Ba3SrGe2O8 (Amm2)

Ba3SrGe2O8 was modelled from Ba2SnO4 (I4/mmm) by replacing 25% of the Ba by Sr in an ordered pattern, then replacing Sn by Ge.

HSE06: hybrid DFT (VASP), gave the structure
r2SCAN: meta-GGA DFT (VASP), relaxed for itself
MACE-MPA-0: machine-learned potential, relaxed for itself
LAK: meta-GGA DFT (VASP), at the HSE06 geometry

Computing times, on virtual CPUs of a shared Intel Xeon server
Method | k-points | One run
HSE06 (VASP) | 3×3×3 | 9.8 min on 16 CPUs
r2SCAN (VASP) | 4×5×5 | 5.1 min on 2 CPUs
LAK (VASP) | 4×5×5 | 11 min on 1 CPU
TASK (VASP) | 4×5×5 | 7.3 min on 1 CPU
HSE06+BSE (VASP) | 4×4×4 | 15 min on 16 CPUs
MACE-MPA-0 | n/a | under 1 s on 1 CPU
One run is the wall time to compute the 14-atom cell from scratch, at fixed geometry with those k-points, plus any analysis of its bands, orbitals and charges, which differs between methods. Semilocal runs correct the energies, forces and stresses of HSE06 (VASP) for a coarse k-mesh, and a single run's time leaves them out. The time of a method with +BSE in its name includes its semilocal bands and screening, but not the run whose gap it borrows.

The HSE06 k-mesh is coarse, which can put its gap about 0.05 eV off.

The crystal is orthorhombic (Amm2). Its primitive cell in extended XYZ format, in Å:
14
Lattice="-3.947 3.947 0 -3.9465 -3.9465 0 1.9733 1.9733 6.4495" pbc="T T T"
O -1.993 3.951 6.424
O -1.954 -0.004 6.424
O 0.004 1.954 6.424
O -3.951 1.993 6.424
O 0 0 1.891
O -3.947 0 1.84
O -1.974 1.974 4.572
O -1.973 -1.973 4.577
Ge -1.973 -1.973 6.449
Ge -1.974 1.973 6.434
Sr 0 0 4.717
Ba -3.947 0 4.571
Ba -1.974 1.974 1.863
Ba -1.973 -1.973 1.886

Ge has 6 O at 1.86 to 1.98 Å.

Property | Method and value
Band gap (eV) | HSE06 gives 4.29, r2SCAN gives 3.13, LAK gives 3.49
Formation energy (eV/atom) | HSE06 gives −2.452, r2SCAN gives −2.626, MACE-MPA-0 gives −2.463
Volume per atom (Å³) | HSE06 gives 14.35, r2SCAN gives 14.45, MACE-MPA-0 gives 15.00
Bulk modulus (GPa) | MACE-MPA-0 gives 92
Harmonic-mean electron mass (m_e) | r2SCAN gives 0.429
Harmonic-mean hole mass (m_e) | r2SCAN gives 1.89

In HSE06 the gap is indirect; the conduction edge is mainly Ge s, O p and O s. Excitons were added by the Bethe-Salpeter equation (HSE06+BSE, in VASP), on PBEsol bands moved rigidly to the gap of HSE06. The equation's k-mesh and limited bands can put its refractive index 5% off, or 10% near the absorption edge. HSE06's gap is often 1 to 3 eV too narrow in a wide-gap crystal, and about 1 eV in a thin film, which puts the excitons too low by as much, and an index up to 15% too high. In HSE06+BSE, the mean refractive index at 589 nm is 2.14.

At 0 K, MACE-MPA-0 finds no imaginary vibration in a supercell of 56 atoms.